Relaxed structures: HfTi9Ge6

In HfTi9Ge6, one Ge atom in 12 was replaced by C, Al or As. All runs used one cell of 32 atoms, in which the atoms and the lattice relaxed.

HfTi9Ge6 (P312), relaxed in r2SCAN:
{"group": "P312", "cell": {"a": 7.594, "c": 5.266}, "sites": [["Ge", "6l", 0.0557, 0.338, 0.756], ["Hf", "1b", 0, 0, 0.5], ["Ti", "1a", 0, 0, 0], ["Ti", "1c", "1/3", "2/3", 0], ["Ti", "1d", "1/3", "2/3", 0.5], ["Ti", "6l", 0.4135, 0.0814, 0.2514]]}

HfTi9Ge6 (P312), relaxed in PBEsol:
{"group": "P312", "cell": {"a": 7.544, "c": 5.218}, "sites": [["Ge", "6l", 0.0565, 0.3382, 0.7565], ["Hf", "1b", 0, 0, 0.5], ["Ti", "1a", 0, 0, 0], ["Ti", "1c", "1/3", "2/3", 0], ["Ti", "1d", "1/3", "2/3", 0.5], ["Ti", "6l", 0.4143, 0.0822, 0.2518]]}

HfTi9Ge6 (P312), relaxed in HSE06:
{"group": "P312", "cell": {"a": 7.569, "c": 5.244}, "sites": [["Ge", "6l", 0.0569, 0.3384, 0.7562], ["Hf", "1b", 0, 0, 0.5], ["Ti", "1a", 0, 0, 0], ["Ti", "1c", "1/3", "2/3", 0], ["Ti", "1d", "1/3", "2/3", 0.5], ["Ti", "6l", 0.4152, 0.0832, 0.2511]]}

C substituting for Ge in HfTi9Ge6 (P312), 1 in 12, relaxed in r2SCAN:
32
Lattice="7.4962 0.0347 -0.0088 -3.7181 6.5232 0.0072 -0.0121 0.0045 10.4715" pbc="T T T"
Ti 3.779 2.2 0.018
Ti 0.018 4.379 0.027
Ge 1.472 2.491 1.216
Ge 4.584 0.063 1.317
Ti 6.57 1.654 1.319
Ge 5.217 4.01 1.315
Ti -1.856 6.508 1.328
Ti 2.798 4.852 1.467
Ti 3.656 2.294 2.659
Hf 0.141 4.323 2.667
Ti 1.02 1.776 3.934
C 2.43 4.213 3.91
Ti 4.561 4.871 3.912
Ti 1.939 6.406 3.925
Ge 2.874 0.015 3.953
Ge 6.02 2.511 3.951
Ti 3.648 2.294 5.18
Ti 0.133 4.322 5.209
Ti 2.765 4.838 6.341
Ge 4.566 0.068 6.466
Ge 5.192 4.01 6.471
Ti 6.554 1.656 6.55
Ge 1.458 2.487 6.577
Ti -1.877 6.509 6.554
Ti 3.766 2.199 7.835
Hf 0 4.382 7.844
Ge 2.904 0.057 9.199
Ti 0.947 1.678 9.152
Ge 6.024 2.559 9.195
Ge 2.337 4.015 9.197
Ti -2.793 4.911 9.168
Ti 1.911 6.548 9.164

C substituting for Ge in HfTi9Ge6 (P312), 1 in 12, relaxed in PBEsol:
32
Lattice="7.4417 0.0406 -0.0074 -3.6857 6.4767 0.0074 -0.0102 0.006 10.3813" pbc="T T T"
Ti 3.755 2.189 0.019
Ti 0.02 4.352 0.027
Ge 1.465 2.479 1.196
Ge 4.543 0.069 1.305
Ti 6.53 1.639 1.312
Ge 5.184 3.982 1.302
Ti -1.849 6.465 1.32
Ti 2.778 4.815 1.479
Ti 3.63 2.286 2.639
Hf 0.142 4.295 2.645
Ge 2.853 0.019 3.923
Ti 1.032 1.794 3.9
Ge 5.98 2.497 3.922
C 2.398 4.146 3.882
Ti 4.522 4.85 3.877
Ti 1.945 6.356 3.89
Ti 3.621 2.29 5.131
Ti 0.144 4.294 5.162
Ti 2.748 4.804 6.263
Ge 4.528 0.077 6.406
Ge 5.163 3.982 6.413
Ti 6.517 1.642 6.497
Ge 1.455 2.475 6.532
Ti -1.868 6.466 6.5
Ti 3.745 2.189 7.768
Hf 0.004 4.359 7.777
Ge 2.892 0.065 9.124
Ti 0.941 1.667 9.073
Ge 5.98 2.557 9.12
Ge 2.324 3.989 9.121
Ti -2.77 4.889 9.087
Ti 1.914 6.511 9.084

C substituting for Ge in HfTi9Ge6 (P312), 1 in 12, relaxed in HSE06:
32
Lattice="7.4784 0.0229 -0.0097 -3.7194 6.5013 0.0075 -0.0134 0.0042 10.4265" pbc="T T T"
Ti 3.77 2.184 0.016
Ti 0.01 4.363 0.026
Ge 1.47 2.483 1.198
Ge 4.567 0.061 1.316
Ti 6.553 1.634 1.305
Ge 5.203 3.98 1.314
Ti -1.863 6.481 1.317
Ti 2.8 4.856 1.427
Ti 3.63 2.287 2.644
Hf 0.151 4.295 2.656
Ge 2.883 0.01 3.935
Ti 0.974 1.703 3.92
Ge 5.986 2.504 3.933
C 2.429 4.21 3.897
Ti 4.544 4.85 3.896
Ti 1.928 6.379 3.912
Ti 3.623 2.285 5.159
Ti 0.139 4.296 5.191
Ti 2.764 4.841 6.347
Ge 4.548 0.065 6.432
Ge 5.175 3.979 6.438
Ti 6.535 1.635 6.524
Ti -1.888 6.481 6.528
Ge 1.455 2.477 6.554
Ti 3.755 2.183 7.801
Hf -0.01 4.365 7.81
Ti 0.93 1.652 9.11
Ti -2.799 4.897 9.129
Ti 1.9 6.512 9.126
Ge 2.898 0.055 9.16
Ge 6.001 2.54 9.155
Ge 2.318 3.979 9.156

Al substituting for Ge in HfTi9Ge6 (P312), 1 in 12, relaxed in r2SCAN:
32
Lattice="7.609 -0.0077 0.0011 -3.8112 6.5858 -0.0021 0.0015 -0.0025 10.5426" pbc="T T T"
Ge 4.67 0.023 1.274
Ti -0.951 1.668 1.303
Ge 1.511 2.548 1.344
Ge 5.239 4.016 1.28
Ti 2.844 4.945 1.32
Ti -1.89 6.581 1.302
Ti 3.825 2.166 2.628
Hf -0.027 4.398 2.629
Ti 0.92 1.615 3.938
Ti -2.853 4.935 3.949
Ti 1.887 6.565 3.944
Ge 2.936 0.029 3.986
Ge 6.109 2.519 3.981
Al 2.33 3.968 4.002
Ti 3.834 2.163 5.282
Ti -0.044 4.399 5.276
Ge 1.512 2.559 6.481
Ti 1.923 -0.002 6.613
Ge 4.673 0.021 6.571
Ti -0.95 1.67 6.607
Ge 5.24 4.019 6.572
Ti 2.853 4.953 6.614
Ti 3.793 2.191 7.914
Hf 0.006 4.378 7.91
Ti 0.957 1.667 9.219
Ti -2.837 4.922 9.219
Ti 1.876 6.572 9.216
Ge 2.944 0.024 9.252
Ge 6.11 2.521 9.252
Ge 2.36 4.021 9.26
Ti 3.798 2.187 10.534
Ti 0.001 4.379 10.535

Al substituting for Ge in HfTi9Ge6 (P312), 1 in 12, relaxed in PBEsol:
32
Lattice="7.5609 -0.0084 0.0007 -3.7877 6.5437 -0.0022 0.0009 -0.003 10.4455" pbc="T T T"
Ge 4.636 0.024 1.26
Ti -0.942 1.653 1.294
Ge 1.504 2.534 1.324
Ge 5.207 3.985 1.267
Ti 2.829 4.92 1.302
Ti -1.884 6.538 1.294
Ti 3.801 2.151 2.603
Hf -0.025 4.37 2.605
Ti 0.908 1.595 3.9
Ge 6.066 2.509 3.946
Ti -2.831 4.907 3.911
Ti 1.874 6.529 3.904
Ge 2.924 0.031 3.952
Al 2.317 3.943 3.967
Ti 3.809 2.148 5.233
Ti -0.045 4.37 5.227
Ge 1.504 2.543 6.425
Ge 4.638 0.02 6.507
Ti -0.942 1.655 6.547
Ge 5.207 3.987 6.508
Ti 1.906 -0.003 6.552
Ti 2.836 4.926 6.563
Ti 3.769 2.175 7.84
Hf 0.004 4.349 7.836
Ti 0.946 1.649 9.131
Ti -2.823 4.894 9.133
Ti 1.868 6.528 9.129
Ge 2.929 0.024 9.17
Ge 6.067 2.507 9.169
Ge 2.342 3.988 9.176
Ti 3.774 2.172 10.438
Ti -0.001 4.35 10.439

Al substituting for Ge in HfTi9Ge6 (P312), 1 in 12, relaxed in HSE06:
32
Lattice="7.5805 -0.0032 0.0011 -3.793 6.565 -0.0024 0.0015 -0.003 10.502" pbc="T T T"
Ge 4.646 0.027 1.268
Ti -0.942 1.651 1.297
Ge 1.509 2.542 1.334
Ge 5.223 4.001 1.275
Ti 2.84 4.94 1.311
Ti -1.894 6.558 1.295
Ti 3.81 2.161 2.618
Hf -0.024 4.384 2.619
Ti 0.921 1.616 3.923
Ti -2.846 4.936 3.934
Ti 1.903 6.55 3.928
Ge 2.933 0.032 3.973
Ge 6.083 2.52 3.966
Al 2.329 3.964 3.987
Ti 3.818 2.158 5.262
Ti -0.043 4.383 5.256
Ge 4.648 0.024 6.544
Ge 1.509 2.55 6.461
Ge 5.223 4.003 6.545
Ti -0.942 1.651 6.583
Ti 2.848 4.947 6.591
Ti -1.891 6.56 6.585
Ti 3.781 2.185 7.883
Hf 0.008 4.365 7.879
Ge 2.94 0.027 9.218
Ti 0.951 1.655 9.185
Ge 6.084 2.522 9.218
Ge 2.353 4.005 9.225
Ti -2.83 4.918 9.184
Ti 1.887 6.555 9.181
Ti 3.784 2.182 10.494
Ti 0.003 4.365 10.494

As substituting for Ge in HfTi9Ge6 (P312), 1 in 12, relaxed in r2SCAN:
32
Lattice="7.5898 0.0048 -0.0009 -3.7907 6.5746 0.0011 -0.0013 0.001 10.5221" pbc="T T T"
Ti 3.798 2.195 0.004
Ti 0.003 4.387 0.004
Ge 4.654 0.036 1.287
Ti -0.953 1.664 1.334
Ge 1.488 2.518 1.263
Ge 5.242 4.022 1.284
Ti 2.828 4.91 1.327
Ti -1.873 6.565 1.333
Ti 3.788 2.204 2.632
Hf 0.011 4.381 2.632
Ti 5.667 0.005 3.937
Ti 0.962 1.681 3.942
Ti -2.816 4.919 3.935
Ge 2.939 0.032 3.977
Ge 6.095 2.535 3.979
As 2.368 4.043 3.972
Ti 3.783 2.205 5.257
Ti 0.017 4.38 5.259
Ge 4.651 0.037 6.54
Ge 5.24 4.021 6.539
Ti -0.955 1.663 6.579
Ge 1.486 2.513 6.573
Ti 2.823 4.907 6.577
Ti -1.875 6.563 6.577
Ti 3.798 2.196 7.888
Hf -0.001 4.388 7.89
Ge 2.934 0.034 9.24
Ti 0.951 1.665 9.2
Ge 6.096 2.532 9.24
Ge 2.355 4.02 9.238
Ti -2.829 4.921 9.198
Ti 1.883 6.57 9.2

As substituting for Ge in HfTi9Ge6 (P312), 1 in 12, relaxed in PBEsol:
32
Lattice="7.5374 0.0057 -0.0007 -3.7638 6.5301 0.0011 -0.001 0.0012 10.4288" pbc="T T T"
Ti 3.772 2.181 0.003
Ti 0.004 4.357 0.003
Ge 4.616 0.038 1.272
Ti -0.943 1.647 1.324
Ge 1.482 2.506 1.251
Ge 5.208 3.99 1.269
Ti 2.811 4.881 1.323
Ti -1.866 6.52 1.323
Ti 3.762 2.19 2.609
Hf 0.01 4.352 2.608
Ge 2.923 0.033 3.945
Ti 0.956 1.67 3.904
Ge 6.05 2.521 3.946
As 2.349 4.008 3.94
Ti -2.803 4.891 3.897
Ti 1.873 6.532 3.901
Ti 3.757 2.191 5.211
Ti 0.018 4.351 5.213
Ge 4.614 0.039 6.48
Ti -0.944 1.646 6.524
Ge 1.481 2.501 6.511
Ge 5.207 3.989 6.479
Ti 2.806 4.879 6.516
Ti -1.868 6.519 6.522
Ti 3.773 2.182 7.818
Hf 0 4.359 7.82
Ti 0.942 1.65 9.116
Ti -2.812 4.894 9.113
Ti 1.878 6.527 9.115
Ge 2.92 0.036 9.16
Ge 6.051 2.521 9.161
Ge 2.339 3.989 9.159

As substituting for Ge in HfTi9Ge6 (P312), 1 in 12, relaxed in HSE06:
32
Lattice="7.5655 0.0027 -0.001 -3.7804 6.5519 0.0011 -0.0014 0.0009 10.4772" pbc="T T T"
Ti 3.785 2.187 0.004
Ti 0.002 4.372 0.004
Ge 4.63 0.038 1.281
Ti -0.942 1.648 1.324
Ge 1.49 2.516 1.256
Ge 5.227 3.998 1.278
Ti 2.824 4.905 1.318
Ti -1.88 6.541 1.324
Ti 3.774 2.196 2.622
Hf 0.011 4.365 2.622
Ti 0.948 1.659 3.928
Ti -2.816 4.912 3.921
Ti 1.881 6.551 3.924
Ge 2.938 0.033 3.961
Ge 6.067 2.53 3.962
As 2.354 4.014 3.957
Ti 3.77 2.197 5.234
Ti 0.017 4.365 5.236
Ge 4.628 0.039 6.511
Ti -0.944 1.648 6.548
Ge 1.488 2.511 6.544
Ge 5.225 3.997 6.51
Ti 2.819 4.902 6.545
Ti -1.883 6.54 6.547
Ti 3.785 2.188 7.854
Hf -0.002 4.373 7.855
Ge 2.932 0.036 9.201
Ti 0.939 1.647 9.163
Ge 6.07 2.527 9.201
Ge 2.344 3.996 9.199
Ti -2.827 4.915 9.162
Ti 1.886 6.544 9.164
